Relaxed structures: Cd5HgSe4Te2

One point defect at a time was put into Cd5HgSe4Te2: Te vacancy (next to 4 Cd); O interstitial. The perfect cell has 36 atoms. Its lattice was held, and the atoms relaxed.

Cd5HgSe4Te2 (P3m1), relaxed in r2SCAN (VASP):
{"group": "P3m1", "cell": {"a": 4.45, "c": 21.8}, "sites": [["Cd", "1a", 0, 0, 0.1704], ["Cd", "1a", 0, 0, 0.4893], ["Cd", "1b", "1/3", "2/3", 0.0113], ["Cd", "1b", "1/3", "2/3", 0.3296], ["Cd", "1b", "1/3", "2/3", 0.6695], ["Hg", "1a", 0, 0, 0.8313], ["Se", "1a", 0, 0, 0.2927], ["Se", "1b", "1/3", "2/3", 0.1333], ["Se", "1b", "1/3", "2/3", 0.4519], ["Se", "1b", "1/3", "2/3", 0.7915], ["Te", "1a", 0, 0, 0.6196], ["Te", "1a", 0, 0, 0.9614]]}

Cd5HgSe4Te2 (P3m1), relaxed in PBEsol (VASP):
{"group": "P3m1", "cell": {"a": 4.409, "c": 21.641}, "sites": [["Cd", "1a", 0, 0, 0.1704], ["Cd", "1a", 0, 0, 0.4891], ["Cd", "1b", "1/3", "2/3", 0.0115], ["Cd", "1b", "1/3", "2/3", 0.3297], ["Cd", "1b", "1/3", "2/3", 0.6701], ["Hg", "1a", 0, 0, 0.8307], ["Se", "1a", 0, 0, 0.2927], ["Se", "1b", "1/3", "2/3", 0.1331], ["Se", "1b", "1/3", "2/3", 0.4522], ["Se", "1b", "1/3", "2/3", 0.7917], ["Te", "1a", 0, 0, 0.6196], ["Te", "1a", 0, 0, 0.9609]]}

A neutral Te vacancy (next to 4 Cd) in Cd5HgSe4Te2 (P3m1), 36-atom cell, relaxed in r2SCAN (VASP):
{"group": "P31m", "cell": {"a": 7.707, "c": 21.8}, "sites": [["Cd", "1a", 0, 0, 0.1707], ["Cd", "1a", 0, 0, 0.4669], ["Cd", "2b", "1/3", "2/3", 0.1707], ["Cd", "2b", "1/3", "2/3", 0.5028], ["Cd", "3c", 0, 0.6564, 0.0096], ["Cd", "3c", 0, 0.6629, 0.3323], ["Cd", "3c", 0, 0.7571, 0.6635], ["Hg", "1a", 0, 0, 0.8398], ["Hg", "2b", "1/3", "2/3", 0.8201], ["Se", "1a", 0, 0, 0.2962], ["Se", "2b", "1/3", "2/3", 0.2943], ["Se", "3c", 0, 0.6608, 0.4563], ["Se", "3c", 0, 0.6658, 0.1334], ["Se", "3c", 0, 0.6788, 0.7869], ["Te", "1a", 0, 0, 0.9676], ["Te", "2b", "1/3", "2/3", 0.6308], ["Te", "2b", "1/3", "2/3", 0.9554]]}

A neutral Te vacancy (next to 4 Cd) in Cd5HgSe4Te2 (P3m1), 36-atom cell, relaxed in PBEsol (VASP):
{"group": "P31m", "cell": {"a": 7.636, "c": 21.641}, "sites": [["Cd", "1a", 0, 0, 0.1707], ["Cd", "1a", 0, 0, 0.4675], ["Cd", "2b", "1/3", "2/3", 0.1709], ["Cd", "2b", "1/3", "2/3", 0.5037], ["Cd", "3c", 0, 0.6565, 0.0095], ["Cd", "3c", 0, 0.6632, 0.3329], ["Cd", "3c", 0, 0.7581, 0.6633], ["Hg", "1a", 0, 0, 0.8388], ["Hg", "2b", "1/3", "2/3", 0.8196], ["Se", "1a", 0, 0, 0.296], ["Se", "2b", "1/3", "2/3", 0.2943], ["Se", "3c", 0, 0.6597, 0.4569], ["Se", "3c", 0, 0.6656, 0.1329], ["Se", "3c", 0, 0.6789, 0.7866], ["Te", "1a", 0, 0, 0.9668], ["Te", "2b", "1/3", "2/3", 0.6319], ["Te", "2b", "1/3", "2/3", 0.9545]]}

A neutral O interstitial in Cd5HgSe4Te2 (P3m1), 36-atom cell, relaxed in r2SCAN (VASP):
37
Lattice="0 7.7073 0 -6.6747 -3.8536 0 0 0 21.8" pbc="T T T"
Cd -4.45 -2.498 0.234
Cd -2.225 1.355 0.234
Cd 0 5.198 0.363
Se -2.219 1.208 2.899
Se -4.455 5.062 2.899
Se 0 5.064 2.998
Cd -4.425 -0.091 3.729
Cd -2.249 3.762 3.729
Cd 0 7.649 3.758
Se -4.426 -0.21 6.392
Se -2.248 3.644 6.392
Se 0 7.506 6.426
Cd 0 4.9 7.141
Cd -2.225 1.088 7.237
Cd -4.449 4.942 7.237
Se 0 4.654 9.808
Se -2.207 0.941 9.9
Se -4.468 4.794 9.9
Cd 0 7.191 10.489
Cd -4.422 -0.354 10.735
Cd -2.253 3.5 10.735
O 0 6.99 12.727
Te 0 1.173 13.268
Te -4.3 0.273 13.542
Te -2.374 4.127 13.542
Cd 0 5.39 14.259
Cd -4.438 -2.226 14.871
Cd -2.236 1.627 14.871
Se 0 5.46 17.016
Se -4.433 -2.296 17.457
Se -2.242 1.557 17.457
Hg -4.582 0.339 18.148
Hg -2.093 4.193 18.148
Hg 0 0.196 18.168
Te 0 0.038 20.995
Te -4.481 0.097 20.983
Te -2.194 3.95 20.983

A neutral O interstitial in Cd5HgSe4Te2 (P3m1), 36-atom cell, relaxed in PBEsol (VASP):
37
Lattice="0 7.6363 0 -6.6132 -3.8181 0 0 0 21.6411" pbc="T T T"
Cd -4.407 -2.476 0.229
Cd -2.206 1.342 0.229
Cd 0 5.147 0.366
Se -2.199 1.188 2.87
Se -4.414 5.006 2.87
Se 0 5.007 2.979
Cd -4.382 -0.102 3.702
Cd -2.231 3.716 3.702
Cd 0 7.571 3.729
Se -4.383 -0.217 6.346
Se -2.23 3.601 6.346
Se 0 7.431 6.378
Cd 0 4.848 7.084
Cd -2.204 1.07 7.194
Cd -4.409 4.888 7.194
Se 0 4.596 9.733
Se -2.185 0.924 9.84
Se -4.428 4.742 9.84
Cd 0 7.108 10.413
Cd -4.383 -0.359 10.666
Cd -2.23 3.46 10.666
O 0 6.962 12.64
Te 0 1.239 13.136
Te -4.254 0.292 13.44
Te -2.359 4.111 13.44
Cd 0 5.367 14.16
Cd -4.411 -2.181 14.767
Cd -2.202 1.637 14.767
Se 0 5.4 16.89
Se -4.397 -2.281 17.333
Se -2.216 1.537 17.333
Hg 0 0.178 18.039
Hg -4.532 0.33 18.011
Hg -2.081 4.148 18.011
Te 0 0.033 20.841
Te -4.442 0.095 20.822
Te -2.171 3.914 20.822
